Relaxed structures: TiCo

In TiCo, one Co atom in 16 was replaced by Al, Ga or Ge. All runs used one cell of 32 atoms, in which the atoms and the lattice relaxed.

Al substituting for Co in TiCo (Pm-3m), 1 in 16, spin-polarized, relaxed in PBEsol:
{"group": "Fm-3m", "cell": {"a": 11.817}, "sites": [["Al", "4a", 0, 0, 0], ["Co", "4b", 0, 0, 0.5], ["Co", "8c", 0.25, 0.25, 0.25], ["Co", "24d", 0, 0.25, 0.25], ["Co", "24e", 0, 0, 0.2446], ["Ti", "32f", 0.1235, 0.1235, 0.3765], ["Ti", "32f", 0.1289, 0.1289, 0.1289]]}

Ga substituting for Co in TiCo (Pm-3m), 1 in 16, spin-polarized, relaxed in PBEsol:
{"group": "Fm-3m", "cell": {"a": 11.812}, "sites": [["Co", "4b", 0, 0, 0.5], ["Co", "8c", 0.25, 0.25, 0.25], ["Co", "24d", 0, 0.25, 0.25], ["Co", "24e", 0, 0, 0.2472], ["Ga", "4a", 0, 0, 0], ["Ti", "32f", 0.1239, 0.1239, 0.3761], ["Ti", "32f", 0.1283, 0.1283, 0.1283]]}

Ge substituting for Co in TiCo (Pm-3m), 1 in 16, spin-polarized, relaxed in PBEsol (doubtful):
{"group": "Fm-3m", "cell": {"a": 11.808}, "sites": [["Co", "4b", 0, 0, 0.5], ["Co", "8c", 0.25, 0.25, 0.25], ["Co", "24d", 0, 0.25, 0.25], ["Co", "24e", 0, 0, 0.2459], ["Ge", "4a", 0, 0, 0], ["Ti", "32f", 0.1232, 0.1232, 0.3768], ["Ti", "32f", 0.1285, 0.1285, 0.1285]]}
